Relaxed structures: Ga7BAs4Sb4

The amount of Ge in Ga7BAs4Sb4 was varied, by putting it in place of one As atom (site 1 of 3) in cells of 32 and 16 atoms. In each cell the atoms and the lattice relaxed.

Ga7BAs4Sb4 (Amm2), relaxed in PBEsol (our DFT code):
{"group": "Amm2", "cell": {"a": 4.079, "b": 8.166, "c": 23.136}, "sites": [["As", "2a", 0, 0, 0.0544], ["As", "2a", 0, 0, 0.312], ["As", "4e", 0.5, 0.2403, 0.4394], ["B", "2b", 0.5, 0, 0.6278], ["Ga", "2b", 0.5, 0, 0.114], ["Ga", "2b", 0.5, 0, 0.3736], ["Ga", "2b", 0.5, 0, 0.8857], ["Ga", "4d", 0, 0.244, 0.2505], ["Ga", "4d", 0, 0.2449, 0.4996], ["Sb", "2a", 0, 0, 0.5741], ["Sb", "2a", 0, 0, 0.8174], ["Sb", "4e", 0.5, 0.237, 0.6809]]}

Ga7BAs4Sb4 (Amm2), relaxed in GAM (VASP):
{"group": "Amm2", "cell": {"a": 4.195, "b": 8.403, "c": 23.861}, "sites": [["As", "2a", 0, 0, 0.0553], ["As", "2a", 0, 0, 0.311], ["As", "4e", 0.5, 0.2414, 0.4396], ["B", "2b", 0.5, 0, 0.6279], ["Ga", "2b", 0.5, 0, 0.1149], ["Ga", "2b", 0.5, 0, 0.3737], ["Ga", "2b", 0.5, 0, 0.885], ["Ga", "4d", 0, 0.2461, 0.5002], ["Ga", "4d", 0, 0.2463, 0.2499], ["Sb", "2a", 0, 0, 0.5747], ["Sb", "2a", 0, 0, 0.8174], ["Sb", "4e", 0.5, 0.2326, 0.6803]]}

Ga7BAs4Sb4 (Amm2), relaxed in r2SCAN+D3(BJ)-ATM (our DFT code):
{"group": "Amm2", "cell": {"a": 4.076, "b": 8.154, "c": 23.118}, "sites": [["As", "2a", 0, 0, 0.0544], ["As", "2a", 0, 0, 0.3124], ["As", "4e", 0.5, 0.241, 0.4394], ["B", "2b", 0.5, 0, 0.6279], ["Ga", "2b", 0.5, 0, 0.114], ["Ga", "2b", 0.5, 0, 0.3739], ["Ga", "2b", 0.5, 0, 0.8852], ["Ga", "4d", 0, 0.2434, 0.2507], ["Ga", "4d", 0, 0.2458, 0.4994], ["Sb", "2a", 0, 0, 0.5734], ["Sb", "2a", 0, 0, 0.8173], ["Sb", "4e", 0.5, 0.2381, 0.6813]]}

Ga7BAs4Sb4 (Amm2), relaxed in HSE06 (our DFT code):
{"group": "Amm2", "cell": {"a": 4.093, "b": 8.189, "c": 23.268}, "sites": [["As", "2a", 0, 0, 0.0548], ["As", "2a", 0, 0, 0.312], ["As", "4e", 0.5, 0.2409, 0.4394], ["B", "2b", 0.5, 0, 0.6277], ["Ga", "2b", 0.5, 0, 0.1144], ["Ga", "2b", 0.5, 0, 0.3738], ["Ga", "2b", 0.5, 0, 0.8852], ["Ga", "4d", 0, 0.2444, 0.2504], ["Ga", "4d", 0, 0.2456, 0.4996], ["Sb", "2a", 0, 0, 0.5738], ["Sb", "2a", 0, 0, 0.8173], ["Sb", "4e", 0.5, 0.2365, 0.681]]}

Ge substituting for As (site 1 of 3) in Ga7BAs4Sb4 (Amm2), 12.5% Ge, relaxed in r2SCAN (our DFT code):
32
Lattice="8.1124 0 0 0 -8.183 -0.0014 -4.0562 4.0895 -11.6971" pbc="T T T"
As -0.015 -4.095 -10.425
As 4.071 -4.095 -10.425
Sb -0.015 0.006 -9.984
Sb 4.071 0.006 -9.984
Ga 2.028 -4.085 -9.057
Ga -2.028 -4.08 -9.023
B -2.028 -0.018 -8.688
B 2.028 -0.01 -8.72
Sb 2.028 -1.947 -7.471
Sb -2.028 1.943 -7.467
Sb 2.028 1.943 -7.498
Sb -2.028 -1.95 -7.441
Ga 0.017 -6.081 -5.839
Ga 4.04 -6.081 -5.839
Ga 0.01 -2.107 -5.804
Ga 4.046 -2.107 -5.804
As -0.001 -4.108 -4.392
As 4.057 -4.108 -4.392
Sb -0.013 0.012 -4.295
Sb 4.07 0.012 -4.295
Ga 2.028 -4.083 -2.945
Ga 6.084 -4.042 -2.93
Ga 2.028 -0.012 -2.659
Ga 6.084 -0.032 -2.61
As 2.028 -6.064 -1.424
As 6.084 -6.055 -1.443
As 2.028 -2.122 -1.402
Ge 6.084 -2.134 -1.417
Ga 4.066 -6.104 -0.016
Ga 8.103 -6.104 -0.016
Ga 4.093 -2.077 -0.039
Ga 8.076 -2.077 -0.039

Ge substituting for As (site 1 of 3) in Ga7BAs4Sb4 (Amm2), 12.5% Ge, relaxed in PBEsol (our DFT code):
32
Lattice="8.0827 0 0 0 -8.1606 -0.0017 -4.0414 4.0779 -11.6596" pbc="T T T"
As -0.016 -4.084 -10.398
As 4.057 -4.084 -10.398
Sb -0.016 0.006 -9.935
Sb 4.057 0.006 -9.935
Ga -2.021 -4.068 -8.992
Ga 2.021 -4.073 -9.03
B -2.021 -0.019 -8.66
B 2.021 -0.011 -8.695
Sb 2.021 -1.936 -7.453
Sb -2.021 1.931 -7.45
Sb 2.021 1.931 -7.485
Sb -2.021 -1.938 -7.42
Ga 0.019 -6.069 -5.827
Ga 4.023 -6.069 -5.827
Ga 0.011 -2.097 -5.788
Ga 4.03 -2.097 -5.788
As 0 -4.099 -4.386
As 4.041 -4.099 -4.386
Sb -0.016 0.013 -4.276
Sb 4.057 0.013 -4.276
Ga 2.021 -4.071 -2.943
Ga 6.062 -4.033 -2.935
Ga 2.021 -0.012 -2.641
Ga 6.062 -0.032 -2.587
As 2.021 -6.04 -1.419
As 6.062 -6.028 -1.44
As 2.021 -2.123 -1.395
Ge 6.062 -2.14 -1.41
Ga 4.051 -6.077 -0.012
Ga 8.073 -6.077 -0.012
Ga 4.076 -2.082 -0.033
Ga 8.048 -2.082 -0.033

Ge substituting for As (site 1 of 3) in Ga7BAs4Sb4 (Amm2), 12.5% Ge, relaxed in GAM (VASP):
32
Lattice="8.3343 0 0 0 -8.4006 -0.0007 -4.1672 4.1994 -12.0203" pbc="T T T"
Ga 0.008 -2.066 -12.017
Ga 4.159 -2.066 -12.017
As -0.015 -4.2 -10.689
As 4.182 -4.2 -10.689
Sb -0.016 0.007 -10.223
Sb 4.183 0.007 -10.223
Ga -2.084 -4.189 -9.252
Ga 2.084 -4.195 -9.284
B 2.084 -0.011 -8.957
B -2.084 -0.018 -8.928
Sb -2.084 -1.957 -7.669
Sb 2.084 -1.956 -7.697
Sb -2.084 1.949 -7.695
Sb 2.084 1.95 -7.724
Ga 0.016 -6.263 -6.021
Ga 4.151 -6.263 -6.021
Ga 0.009 -2.14 -5.987
Ga 4.158 -2.14 -5.987
As 0.001 -4.216 -4.548
As 4.167 -4.216 -4.548
Sb -0.012 0.014 -4.411
Sb 4.179 0.014 -4.411
Ga 2.084 -4.197 -3.036
Ga 6.251 -4.155 -3.027
Ga 2.084 -0.014 -2.74
Ga 6.251 -0.023 -2.696
As 2.084 -6.23 -1.455
As 6.251 -6.218 -1.47
As 2.084 -2.177 -1.438
Ge 6.251 -2.189 -1.446
Ga 4.195 -2.13 -0.015
Ga 8.306 -2.13 -0.015

Ge substituting for As (site 1 of 3) in Ga7BAs4Sb4 (Amm2), 12.5% Ge, relaxed in r2SCAN+D3(BJ)-ATM (our DFT code):
32
Lattice="8.0776 0 0 0 -8.1513 -0.0016 -4.0388 4.0734 -11.6539" pbc="T T T"
As -0.015 -4.079 -10.389
As 4.054 -4.079 -10.389
Sb -0.015 0.006 -9.947
Sb 4.054 0.006 -9.947
Ga -2.019 -4.064 -8.991
Ga 2.019 -4.069 -9.025
B -2.019 -0.018 -8.655
B 2.019 -0.011 -8.689
Sb 2.019 1.937 -7.472
Sb -2.019 -1.945 -7.413
Sb 2.019 -1.942 -7.443
Sb -2.019 1.937 -7.44
Ga 0.017 -6.056 -5.817
Ga 4.022 -6.056 -5.817
Ga 0.01 -2.101 -5.781
Ga 4.028 -2.101 -5.781
As 0 -4.093 -4.375
As 4.039 -4.093 -4.375
Sb -0.013 0.012 -4.279
Sb 4.052 0.012 -4.279
Ga 2.019 -4.067 -2.934
Ga 6.058 -4.027 -2.921
Ga 2.019 -0.012 -2.646
Ga 6.058 -0.033 -2.598
As 2.019 -6.038 -1.419
As 6.058 -6.029 -1.439
As 2.019 -2.116 -1.397
Ge 6.058 -2.129 -1.412
Ga 4.049 -6.078 -0.017
Ga 8.068 -6.078 -0.017
Ga 4.075 -2.071 -0.038
Ga 8.041 -2.071 -0.038

Ge substituting for As (site 1 of 3) in Ga7BAs4Sb4 (Amm2), 12.5% Ge, relaxed in HSE06 (our DFT code):
32
Lattice="8.13 0 0 0 -8.197 -0.0044 -4.065 4.0922 -11.7053" pbc="T T T"
As -0.015 -4.107 -10.428
As 4.08 -4.107 -10.428
Sb -0.014 0.002 -9.983
Sb 4.079 0.002 -9.983
Ga 2.033 -4.095 -9.057
Ga -2.033 -4.09 -9.023
B -2.033 -0.017 -8.702
B 2.033 -0.01 -8.732
Sb -2.033 -1.94 -7.459
Sb 2.033 -1.939 -7.488
Sb -2.033 1.93 -7.481
Sb 2.033 1.93 -7.511
Ga 0.017 -6.101 -5.852
Ga 4.048 -6.101 -5.852
Ga 0.011 -2.104 -5.817
Ga 4.054 -2.104 -5.817
As 0 -4.118 -4.41
As 4.065 -4.118 -4.41
Sb -0.012 0.01 -4.296
Sb 4.077 0.01 -4.296
Ga 2.033 -4.091 -2.952
Ga 6.098 -4.055 -2.939
Ga 2.033 -0.013 -2.656
Ga 6.098 -0.031 -2.607
As 2.033 -6.073 -1.423
As 6.098 -6.066 -1.445
As 2.033 -2.131 -1.4
Ge 6.098 -2.146 -1.418
Ga 4.076 -6.112 -0.01
Ga 8.119 -6.112 -0.01
Ga 4.1 -2.082 -0.033
Ga 8.095 -2.082 -0.033

Ge substituting for As (site 1 of 3) in Ga7BAs4Sb4 (Amm2), 25% Ge, relaxed in r2SCAN (our DFT code):
16
Lattice="4.0478 0 0 0 8.1929 0.0194 0 -4.0688 11.7069" pbc="T T T"
As 0 0.003 1.282
Sb 0 4.106 1.717
Ga 2.024 0.03 2.67
B 2.024 4.096 3
Sb 2.024 6.046 4.222
Sb 2.024 2.161 4.255
Ga 0 -1.983 5.864
Ga 0 2.003 5.92
As 0 -0.019 7.309
Sb 0 4.122 7.435
Ga 2.024 0.067 8.778
Ga 2.024 4.092 9.11
As 2.024 -1.949 10.269
Ge 2.024 1.975 10.307
Ga 0 -1.986 11.687
Ga 0 2.064 11.683

Ge substituting for As (site 1 of 3) in Ga7BAs4Sb4 (Amm2), 25% Ge, relaxed in PBEsol (our DFT code):
16
Lattice="4.0303 0 0 0 8.1723 0.0206 0 -4.0567 11.6719" pbc="T T T"
As 0 0.003 1.27
Sb 0 4.096 1.728
Ga 2.015 0.033 2.662
B 2.015 4.085 2.991
Sb 2.015 2.164 4.238
Sb 2.015 6.026 4.2
Ga 0 -1.983 5.84
Ga 0 2.003 5.903
As 0 -0.02 7.279
Sb 0 4.114 7.419
Ga 2.015 0.068 8.741
Ga 2.015 4.083 9.099
As 2.015 -1.933 10.237
Ge 2.015 1.961 10.28
Ga 0 -1.968 11.657
Ga 0 2.051 11.657

Ge substituting for As (site 1 of 3) in Ga7BAs4Sb4 (Amm2), 25% Ge, relaxed in GAM (VASP):
16
Lattice="4.139 0 0 0 8.4201 0.0056 0 -4.2023 12.1103" pbc="T T T"
Ga 0 6.289 0.034
As 0 0.009 1.35
Sb 0 4.203 1.824
Ga 2.069 0.026 2.782
B 2.069 4.191 3.112
Sb 2.069 6.163 4.327
Sb 2.069 2.253 4.38
Ga 0 -2.066 6.039
Ga 0 2.066 6.1
As 0 -0.031 7.515
Sb 0 4.235 7.661
Ga 2.069 0.045 9.051
Ga 2.069 4.207 9.379
As 2.069 -2.019 10.624
Ge 2.069 2.022 10.642
Ga 0 -2.061 12.103

Ge substituting for As (site 1 of 3) in Ga7BAs4Sb4 (Amm2), 25% Ge, relaxed in r2SCAN+D3(BJ)-ATM (our DFT code):
16
Lattice="4.0303 0 0 0 8.1619 0.0208 0 -4.0513 11.6625" pbc="T T T"
As 0 0.004 1.275
Sb 0 4.091 1.711
Ga 2.015 0.031 2.659
B 2.015 4.081 2.989
Sb 2.015 2.152 4.24
Sb 2.015 6.026 4.206
Ga 0 -1.974 5.842
Ga 0 1.995 5.9
As 0 -0.018 7.282
Sb 0 4.107 7.409
Ga 2.015 0.068 8.744
Ga 2.015 4.078 9.081
As 2.015 -1.938 10.229
Ge 2.015 1.966 10.269
Ga 0 -1.973 11.643
Ga 0 2.058 11.641
